Relaxed structures: BaTa6O16

The amount of P in BaTa6O16 was varied, by putting it in place of one O atom (site 10 of 10) in cells of 46 and 23 atoms. In each cell the atoms and the lattice relaxed.

P substituting for O (site 10 of 10) in BaTa6O16 (Amm2), 3.12% P, spin-polarized, relaxed in HSE06:
46
Lattice="7.7028 0 0 3.8514 -5.1118 -7.8268 -3.8514 5.1379 -7.8448" pbc="T T T"
O 1.926 0.021 -13.873
O 5.777 -0.077 -13.62
O 0.002 1.692 -13.021
O 3.85 1.692 -13.021
Ta 5.777 1.647 -12.657
O 1.926 -1.388 -11.372
O 5.777 -1.628 -11.207
O 1.926 1.672 -11.08
O 5.777 1.253 -10.826
O 9.628 -3.592 -9.712
Ta 1.926 -1.651 -9.488
O 5.777 -3.749 -9.341
Ta 5.777 -1.852 -9.333
O 3.848 -1.746 -9.254
O 7.706 -1.746 -9.254
Ta 1.926 2.044 -9.253
O -1.926 3.867 -9.289
O 1.926 3.978 -9.338
Ta 5.777 1.932 -8.997
O 0.003 2.064 -9.007
O 3.848 2.064 -9.007
O 1.926 0.129 -8.563
O 5.777 -0.05 -8.383
Ba 3.805 -4.883 -7.88
Ba 7.749 -4.883 -7.88
P 1.926 -2.299 -7.044
O 5.777 1.971 -6.994
O 1.926 2.088 -7.025
O 5.777 -2.167 -6.926
Ta 1.926 0.18 -6.464
Ta 5.777 -0.078 -6.368
O 3.83 -0.074 -6.304
O 7.725 -0.074 -6.304
O 0.005 3.268 -5.569
O 3.847 3.268 -5.569
Ta -1.926 3.249 -5.375
Ta 1.926 3.145 -5.262
Ta 5.777 -3.198 -5.197
O 1.926 1.162 -4.677
O 5.777 1.245 -4.7
O 5.777 -1.248 -4.65
O 1.926 -1.518 -4.294
Ta 1.926 -0.121 -3.072
Ta 5.777 0.078 -3.121
O 0.005 0.02 -2.924
O 3.846 0.02 -2.924

P substituting for O (site 10 of 10) in BaTa6O16 (Amm2), 3.12% P, spin-polarized, relaxed in PBEsol:
46
Lattice="7.7244 0 0 3.8622 -5.1189 -7.7789 -3.8622 5.1273 -7.7853" pbc="T T T"
O 1.931 0.018 -13.796
O 5.793 -0.078 -13.56
O -0.001 1.686 -12.966
O 3.863 1.686 -12.966
Ta 5.793 1.646 -12.609
O 1.931 -1.402 -11.308
O 5.793 -1.617 -11.13
O 1.931 1.647 -11.004
O 5.793 1.27 -10.769
O 9.655 -3.6 -9.646
Ta 1.931 -1.644 -9.42
O 5.793 -3.771 -9.287
Ta 5.793 -1.862 -9.248
O 3.857 -1.767 -9.181
O 7.729 -1.767 -9.181
Ta 1.931 2.028 -9.161
O -1.931 3.861 -9.196
O 1.931 3.964 -9.215
Ta 5.793 1.93 -8.941
O 0.003 2.045 -8.935
O 3.859 2.045 -8.935
O 1.931 0.109 -8.475
O 5.793 -0.053 -8.336
Ba 3.815 -4.875 -7.833
Ba 7.771 -4.875 -7.833
P 1.931 -2.319 -7.02
O 1.931 2.044 -6.952
O 5.793 -2.175 -6.917
O 5.793 1.944 -6.934
Ta 1.931 0.129 -6.361
Ta 5.793 -0.081 -6.321
O 3.845 -0.101 -6.24
O 7.742 -0.101 -6.24
O 0.006 3.283 -5.563
O 3.856 3.283 -5.563
Ta -1.931 3.248 -5.36
Ta 5.793 -3.205 -5.176
Ta 1.931 3.149 -5.238
O 5.793 -1.264 -4.616
O 1.931 1.185 -4.599
O 5.793 1.245 -4.65
O 1.931 -1.475 -4.346
Ta 5.793 0.062 -3.083
Ta 1.931 -0.112 -3.042
O 3.86 -0.024 -2.882
O 7.727 -0.024 -2.882

P substituting for O (site 10 of 10) in BaTa6O16 (Amm2), 3.12% P, spin-polarized, relaxed in r2SCAN:
46
Lattice="7.7236 0 0 3.8618 -5.1149 -7.8323 -3.8618 5.1333 -7.8453" pbc="T T T"
O 1.931 0.017 -13.882
O 5.793 -0.079 -13.638
O 0.001 1.684 -13.023
O 3.861 1.684 -13.023
Ta 5.793 1.645 -12.667
O 1.931 -1.384 -11.378
O 5.793 -1.617 -11.215
O 1.931 1.651 -11.083
O 5.793 1.247 -10.83
O 9.654 -3.596 -9.718
Ta 1.931 -1.651 -9.491
O 5.793 -3.753 -9.355
Ta 5.793 -1.852 -9.341
O 3.858 -1.747 -9.259
O 7.727 -1.747 -9.259
Ta 1.931 2.034 -9.254
O -1.931 3.865 -9.288
O 1.931 3.971 -9.333
Ta 5.793 1.93 -9.002
O 0.004 2.062 -9.005
O 3.858 2.062 -9.005
O 1.931 0.124 -8.557
O 5.793 -0.054 -8.385
Ba 3.817 -4.898 -7.883
Ba 7.769 -4.898 -7.883
P 1.931 -2.304 -7.05
O 5.793 1.968 -6.995
O 1.931 2.083 -7.023
O 5.793 -2.179 -6.939
Ta 1.931 0.167 -6.452
Ta 5.793 -0.08 -6.371
O 3.842 -0.076 -6.298
O 7.743 -0.076 -6.298
O 0.004 3.269 -5.576
O 3.858 3.269 -5.576
Ta -1.931 3.246 -5.376
Ta 1.931 3.148 -5.269
Ta 5.793 -3.205 -5.203
O 5.793 -1.256 -4.651
O 1.931 1.169 -4.667
O 5.793 1.248 -4.695
O 1.931 -1.511 -4.313
Ta 1.931 -0.114 -3.074
Ta 5.793 0.072 -3.121
O 0.004 0.009 -2.928
O 3.858 0.009 -2.928

P substituting for O (site 10 of 10) in BaTa6O16 (Amm2), 6.25% P, spin-polarized, relaxed in HSE06:
23
Lattice="3.8579 0 0 0 5.0454 8.0027 0 -5.1308 8.061" pbc="T T T"
O 1.929 -0.06 2.048
O 0 1.617 2.898
Ta 1.929 1.692 3.068
O 1.929 -1.434 4.436
O 1.929 1.49 4.968
O 1.929 -3.644 6.022
Ta 1.929 -1.71 6.309
O 0 -1.689 6.458
O 1.929 3.905 6.539
Ta 1.929 1.956 6.835
O 0 2.117 6.977
O 1.929 0.016 7.378
Ba 0 -5.002 8.004
P 1.929 -2.451 8.767
O 1.929 1.955 8.912
O 0 -0.163 9.546
Ta 1.929 -0.019 9.539
O 0 3.155 10.353
Ta 1.929 3.104 10.614
O 1.929 -1.405 11.316
O 1.929 1.117 11.27
Ta 1.929 -0.131 12.873
O 0 -0.274 13.009

P substituting for O (site 10 of 10) in BaTa6O16 (Amm2), 6.25% P, spin-polarized, relaxed in PBEsol:
23
Lattice="3.8648 0 0 0 5.0368 7.9803 0 -5.1137 8.0332" pbc="T T T"
O 1.932 -0.055 2.016
O 0 1.608 2.865
Ta 1.932 1.689 3.036
O 1.932 -1.411 4.423
O 1.932 1.526 4.948
O 1.932 -3.632 5.985
Ta 1.932 -1.69 6.299
O 0 -1.696 6.461
O 1.932 3.923 6.574
Ta 1.932 1.97 6.822
O 0 2.129 6.97
O 1.932 0.025 7.352
Ba 0 -4.984 7.995
P 1.932 -2.453 8.726
O 1.932 1.946 8.893
O 0 -0.174 9.496
Ta 1.932 -0.027 9.517
O 0 3.162 10.31
Ta 1.932 3.097 10.576
O 1.932 1.122 11.25
O 1.932 -1.386 11.251
Ta 1.932 -0.141 12.85
O 0 -0.325 12.974

P substituting for O (site 10 of 10) in BaTa6O16 (Amm2), 6.25% P, spin-polarized, relaxed in r2SCAN:
23
Lattice="3.8675 0 0 0 5.0498 8.0119 0 -5.1262 8.0645" pbc="T T T"
O 1.934 -0.06 2.037
O 0 1.607 2.901
Ta 1.934 1.693 3.065
O 1.934 -1.418 4.439
O 1.934 1.494 4.972
O 1.934 -3.639 6.02
Ta 1.934 -1.701 6.315
O 0 -1.686 6.465
O 1.934 3.913 6.554
Ta 1.934 1.963 6.84
O 0 2.126 6.989
O 1.934 0.022 7.384
Ba 0 -5.011 8.019
P 1.934 -2.447 8.771
O 1.934 1.964 8.919
Ta 1.934 -0.014 9.547
O 0 -0.153 9.555
O 0 3.16 10.363
Ta 1.934 3.11 10.624
O 1.934 -1.401 11.323
O 1.934 1.126 11.285
Ta 1.934 -0.127 12.886
O 0 -0.282 13.014
